HfNbCN (Pmma)

This crystal was derived from HfZrCN (Pmma; itself made from HfN by substitution) by replacing Zr by Nb.

We optimised the atoms and lattice with plane-wave r2SCAN in our DFT code, keeping the symmetry. For comparison we relaxed it with PBEsol (our DFT code).

Computing times, on virtual CPUs of a shared AMD EPYC server
Method | k-points | One run
r2SCAN (our DFT code) | 7×12×7 | 72 s on 1 CPU
PBEsol (our DFT code) | 7×12×7 | 53 s on 1 CPU
SCAN (VASP) | 7×12×7 | not given
OFR2 (VASP) | 7×12×7 | not given
HSE06 (our DFT code) | 6×10×6 | 65 s on 4 CPUs
HISS (our DFT code) | 6×10×6 | 80 s on 4 CPUs
PBEsol+DMFT (w2dynamics) | 12×6×6 | not given
One run is the wall time to compute the 8-atom cell from scratch, at fixed geometry with those k-points, plus any analysis of its bands, orbitals and charges, which differs between methods. DMFT's k-points and times are for primitive cells, which can have fewer atoms, and one run covers its bands and all the iterations of its loop.

The formation energy's elemental references include diamond-cubic C. The resistivity is only the part that phonons cause in a perfect, ordered crystal, by the Boltzmann equation with harmonic phonons and no thermal expansion. In tests, half of 74 compounds measured 1.1 to 2 times r2SCAN's value, or 1.2 to 2.1 times PBEsol's, in part from their defects. A quarter measured more, carbides often several times as much, and a few about a third less than was computed. Spin-orbit coupling is left out, and can matter with Hf: in tests with Ta, W, Re, Ir and Pt, leaving it out put the resistivity 4 to 36% low. The mean over directions is the inverse of the mean conductivity, and is near a polycrystal's value.

Orthorhombic, Pmma (No. 51), with a = 5.410 Å, b = 3.159 Å, c = 5.386 Å
C 2d (0, 1/2, 1/2)
N 2a (0, 0, 0)
Nb 2f (3/4, 1/2, 0.180)
Hf 2e (1/4, 0, 0.328)

At 0 K, r2SCAN finds no imaginary vibration in a supercell of 128 atoms.

Property | Method and value
Formation energy (eV/atom) | r2SCAN gives −1.115, PBEsol gives −1.078
Volume per atom (Å³) | r2SCAN gives 11.50, PBEsol gives 11.27
Resistivity from phonons at 300 K (mean over directions), in μΩ cm | r2SCAN gives 36.8, PBEsol gives 29.3
Bulk modulus (GPa) | PBEsol gives 283

It has no band gap in r2SCAN, and the states at the Fermi level are mainly Nb d and Hf d. It has none in HSE06 or HISS either. Dynamical mean-field theory (PBEsol+DMFT in w2dynamics; U = 3.1 eV and J = 0.48 eV on Nb d; a static U of 6 eV on N p) describes the paramagnet at 600 K. Such results depend on U and J, and some true Mott insulators stay metals. The paramagnet is a Fermi liquid. It has a mass enhancement of 1.1 and no large unscreened d moment.